Cu3ZnO4 (Pm-3m)

Cu3ZnO4 was built from Mg3ZnO4 (Pmmm; itself made from MgO by substitution) by relaxing it anew from a structure of space group Pm-3m, then replacing Mg by Cu.

PBE: plane-wave DFT (VASP), gave the structure
SevenNet-l3i5: machine-learned potential, relaxed for itself

Computing times, on virtual CPUs of a shared server
Method | k-points | One run
PBE (VASP) | 9×9×9 | 56 s on 1 CPU
r2SCAN (VASP) | 9×9×9 | 6.9 min on 1 CPU
SevenNet-l3i5 | n/a | under 1 s on 1 CPU
One run is the wall time to compute the 8-atom cell from scratch, at fixed geometry with those k-points, plus any analysis of its bands, orbitals and charges, which differs between methods.

A machine-learned potential finds that this structure, once disturbed, distorts and gains at least 60 meV per atom. The density of states is a broadened average over interpolated bands, and can be 20% or more from the value at the Fermi level itself.

The crystal is cubic (Pm-3m). Its primitive cell in fractional coordinates:
a, b, c = 4.27, 4.27, 4.27 Å; α, β, γ = 90°, 90°, 90°
O 0.5 0 0
O 0.5 0.5 0.5
O 0 0 0.5
O 0 0.5 0
Cu 0 0.5 0.5
Cu 0.5 0 0.5
Cu 0.5 0.5 0
Zn 0 0 0

At 0 K, SevenNet-l3i5 finds it unstable, with imaginary vibration in a supercell of 64 atoms (down to 250i cm⁻¹).

Method | Formation energy (eV/atom) | Volume per atom (Å³) | Bulk modulus (GPa) | Density of states at E_F (states/eV per atom)
PBE | −0.646 | 9.73 | n/a | 0.57
SevenNet-l3i5 | −0.641 | 9.64 | 168 | n/a

It has no band gap in PBE, and the states at the Fermi level are mainly Cu d and O p.